Relaxed structures: MnGe

Biaxial strain was applied to MnGe in the (111) plane. Positive strain is tensile. The atoms and the rest of the lattice relaxed, so that the only stress is the imposed one.

MnGe (P213), -2% biaxial strain in the (111) plane, spin-polarized, relaxed in PBEsol:
{"group": "R3", "cell": {"a": 6.487, "c": 8.221}, "sites": [["Ge", "3a", 0, 0, 0.6548], ["Ge", "9b", 0.043, 0.7723, 0.1143], ["Mn", "3a", 0, 0, 0.362], ["Mn", "9b", 0.096, 0.4128, 0.5468]]}

MnGe (P213), -2% biaxial strain in the (111) plane, spin-polarized, relaxed in r2SCAN (doubtful):
{"group": "R3", "cell": {"a": 6.654, "c": 8.408}, "sites": [["Ge", "3a", 0, 0, 0.6559], ["Ge", "9b", 0.0435, 0.7725, 0.1138], ["Mn", "3a", 0, 0, 0.3613], ["Mn", "9b", 0.0949, 0.4114, 0.5472]]}

MnGe (P213), -1% biaxial strain in the (111) plane, spin-polarized, relaxed in PBEsol:
{"group": "R3", "cell": {"a": 6.553, "c": 8.169}, "sites": [["Ge", "3a", 0, 0, 0.6556], ["Ge", "9b", 0.0427, 0.7717, 0.1143], ["Mn", "3a", 0, 0, 0.3621], ["Mn", "9b", 0.094, 0.4107, 0.5464]]}

MnGe (P213), +1% biaxial strain in the (111) plane, spin-polarized, relaxed in PBEsol:
{"group": "R3", "cell": {"a": 6.685, "c": 8.043}, "sites": [["Ge", "3a", 0, 0, 0.342], ["Ge", "9b", 0.104, 0.7087, 0.5522], ["Mn", "3a", 0, 0, 0.637], ["Mn", "9b", 0.0165, 0.2606, 0.1215]]}

MnGe (P213), +2% biaxial strain in the (111) plane, spin-polarized, relaxed in PBEsol:
{"group": "R3", "cell": {"a": 6.752, "c": 7.984}, "sites": [["Ge", "3a", 0, 0, 0.3408], ["Ge", "9b", 0.1035, 0.7085, 0.5521], ["Mn", "3a", 0, 0, 0.6367], ["Mn", "9b", 0.0163, 0.2627, 0.1221]]}

MnGe (P213), +2% biaxial strain in the (111) plane, spin-polarized, relaxed in r2SCAN (doubtful):
{"group": "R3", "cell": {"a": 6.925, "c": 8.232}, "sites": [["Ge", "3a", 0, 0, 0.3396], ["Ge", "9b", 0.1033, 0.7098, 0.5528], ["Mn", "3a", 0, 0, 0.638], ["Mn", "9b", 0.0186, 0.2634, 0.1214]]}

MnGe (P213), +2% biaxial strain in the (111) plane, other dimensions held, spin-polarized, relaxed in PBEsol:
{"group": "R3", "cell": {"a": 6.752, "c": 8.107}, "sites": [["Ge", "3a", 0, 0, 0.3417], ["Ge", "9b", 0.1042, 0.7091, 0.5522], ["Mn", "3a", 0, 0, 0.6362], ["Mn", "9b", 0.0154, 0.2601, 0.1218]]}

MnGe (P213), +2% biaxial strain in the (111) plane, other dimensions held, spin-polarized, relaxed in r2SCAN (doubtful):
{"group": "R3", "cell": {"a": 6.925, "c": 8.316}, "sites": [["Ge", "3a", 0, 0, 0.3402], ["Ge", "9b", 0.1042, 0.7103, 0.5528], ["Mn", "3a", 0, 0, 0.6378], ["Mn", "9b", 0.0183, 0.2619, 0.1212]]}
